Relaxed structures: Mn7Fe

One point defect at a time was put into Mn7Fe: Mn vacancy (next to 12 Mn); Fe-on-Mn antisite (next to 12 Mn); Mn vacancy (next to 2 Fe and 10 Mn). The perfect cell has 32 atoms. Its lattice was held, and the atoms relaxed.

A neutral Mn vacancy (next to 12 Mn) in Mn7Fe (Fm-3m), 32-atom cell, spin-polarized, relaxed in PBEsol:
{"group": "Pm-3m", "cell": {"a": 6.917}, "sites": [["Fe", "1b", 0.5, 0.5, 0.5], ["Fe", "3d", 0, 0, 0.5], ["Mn", "3c", 0, 0.5, 0.5], ["Mn", "12i", 0, 0.2425, 0.2425], ["Mn", "12j", 0.2503, 0.2503, 0.5]]}

A neutral Mn vacancy (next to 12 Mn) in Mn7Fe (Fm-3m), 32-atom cell, spin-polarized, relaxed in r2SCAN (doubtful):
{"group": "Pm-3m", "cell": {"a": 7.806}, "sites": [["Fe", "1b", 0.5, 0.5, 0.5], ["Fe", "3d", 0, 0, 0.5], ["Mn", "3c", 0, 0.5, 0.5], ["Mn", "12i", 0, 0.25, 0.25], ["Mn", "12j", 0.2494, 0.2494, 0.5]]}

A neutral Fe-on-Mn antisite (next to 12 Mn) in Mn7Fe (Fm-3m), 32-atom cell, spin-polarized, relaxed in PBEsol:
{"group": "Pm-3m", "cell": {"a": 6.917}, "sites": [["Fe", "1a", 0, 0, 0], ["Fe", "1b", 0.5, 0.5, 0.5], ["Fe", "3d", 0, 0, 0.5], ["Mn", "3c", 0, 0.5, 0.5], ["Mn", "12i", 0, 0.2493, 0.2493], ["Mn", "12j", 0.2498, 0.2498, 0.5]]}

A neutral Fe-on-Mn antisite (next to 12 Mn) in Mn7Fe (Fm-3m), 32-atom cell, spin-polarized, relaxed in r2SCAN (doubtful):
{"group": "Pm-3m", "cell": {"a": 7.806}, "sites": [["Fe", "1a", 0, 0, 0], ["Fe", "1b", 0.5, 0.5, 0.5], ["Fe", "3d", 0, 0, 0.5], ["Mn", "3c", 0, 0.5, 0.5], ["Mn", "12i", 0, 0.247, 0.247], ["Mn", "12j", 0.2497, 0.2497, 0.5]]}

A neutral Mn vacancy (next to 2 Fe and 10 Mn) in Mn7Fe (Fm-3m), 32-atom cell, spin-polarized, relaxed in PBEsol (doubtful):
{"group": "Cmmm", "cell": {"a": 9.783, "b": 9.783, "c": 6.917}, "sites": [["Fe", "4g", 0.2454, 0.5, 0], ["Fe", "4j", 0, 0.2505, 0.5], ["Mn", "2a", 0, 0, 0], ["Mn", "2c", 0, 0.5, 0.5], ["Mn", "2d", 0, 0, 0.5], ["Mn", "4e", 0.25, 0.25, 0], ["Mn", "4f", 0.25, 0.25, 0.5], ["Mn", "4h", 0.2487, 0.5, 0.5], ["Mn", "4i", 0, 0.2586, 0], ["Mn", "16r", 0.1226, 0.3779, 0.2464], ["Mn", "16r", 0.1253, 0.126, 0.2503]]}

A neutral Mn vacancy (next to 2 Fe and 10 Mn) in Mn7Fe (Fm-3m), 32-atom cell, spin-polarized, relaxed in r2SCAN (doubtful):
{"group": "Cmmm", "cell": {"a": 11.039, "b": 11.039, "c": 7.806}, "sites": [["Fe", "4g", 0.2437, 0, 0], ["Fe", "4j", 0, 0.2525, 0.5], ["Mn", "2a", 0, 0, 0], ["Mn", "2c", 0, 0.5, 0.5], ["Mn", "2d", 0, 0, 0.5], ["Mn", "4e", 0.25, 0.25, 0], ["Mn", "4f", 0.25, 0.25, 0.5], ["Mn", "4h", 0.2485, 0.5, 0.5], ["Mn", "4i", 0, 0.2477, 0], ["Mn", "16r", 0.125, 0.1249, 0.2487], ["Mn", "16r", 0.1254, 0.3754, 0.2472]]}
